ZnS2O7 (P-1)

This crystal was built from MgS2O7 (P-1) by replacing Mg by Cd, then replacing Cd by Zn.

The geometry is from PBEsol (VASP, 520 eV cutoff) under symmetry constraints. Single-point runs followed with the hybrid HSE06 (VASP). Values from the machine-learned potential SevenNet-l3i5 follow a separate relaxation.

Computing times, on virtual CPUs of a shared AMD EPYC server
Method | k-points | One run
PBEsol (VASP) | 4×3×3 | 3.4 min on 2 CPUs
r2SCAN (VASP) | 4×3×3 | 4.7 min on 6 CPUs
DD-PBE0 (VASP) | 3×2×2 | 4.8 min on 16 CPUs
HSE06 (VASP) | 3×2×2 | 4.7 min on 16 CPUs
HSE06+BSE (VASP) | 4×3×2 | 17 min on 16 CPUs
SevenNet-l3i5 | n/a | 1.1 s on 1 CPU
One run is the wall time to compute the 20-atom cell from scratch, at fixed geometry with those k-points, plus any analysis of its bands, orbitals and charges, which differs between methods. One run of DD-PBE0 (VASP) leaves out the run for its permittivity. The time of a method with +BSE in its name includes its semilocal bands and screening, but not the run whose gap it borrows.

The formation energy's elemental references include the S8 molecule.

{"space_group": "P-1 (No. 2)", "abc_angstrom": [4.909, 6.902, 8.308], "angles": [92.08, 94.05, 104.78], "sites": [["O", "2i", 0.098, 0.8019, 0.1631], ["O", "2i", 0.1938, 0.3058, 0.6154], ["O", "2i", 0.8385, 0.1355, 0.1809], ["O", "2i", 0.7723, 0.4757, 0.1369], ["O", "2i", 0.1928, 0.542, 0.3295], ["O", "2i", 0.3958, 0.1902, 0.0619], ["O", "2i", 0.5437, 0.2646, 0.3521], ["Zn", "1a", 0, 0, 0], ["Zn", "1h", 0.5, 0.5, 0.5], ["S", "2i", 0.0151, 0.3585, 0.7335], ["S", "2i", 0.6246, 0.2468, 0.1882]]}

Method | Band gap (eV) | Formation energy (eV/atom) | Volume per atom (Å³) | Harmonic-mean electron mass (m_e)
PBEsol | 4.74 | −1.437 | 13.55 | 0.569
HSE06 | 6.88 | n/a | n/a | n/a
SevenNet-l3i5 | n/a | −1.313 | 14.10 | n/a

In PBEsol the gap is indirect; the valence edge is mainly O p; the conduction edge is mainly O s and Zn s. The hybrid DD-PBE0 in the program VASP disagrees on the band gap, giving 9.26 eV. Excitons were added by the Bethe-Salpeter equation (HSE06+BSE, in VASP), on r2SCAN bands moved rigidly to the gap of HSE06. In tests, such excitons' binding energies lay 10 to 90% above those of published calculations. The ions are held still. In a polar crystal their screening weakens the real binding, at times severalfold if it is well under 1 eV. The equation's k-mesh and limited bands can put its refractive index 5% off, or 10% near the absorption edge. HSE06's gap is often 1 to 3 eV too narrow in a wide-gap crystal, and about 1 eV in a thin film, which puts the excitons too low by as much, and an index up to 15% too high. In HSE06+BSE, the lowest direct exciton's binding energy is 1.59 eV and the mean refractive index at 589 nm is 1.64. The binding energy counts from the smallest direct gap, and that exciton is dark or weak.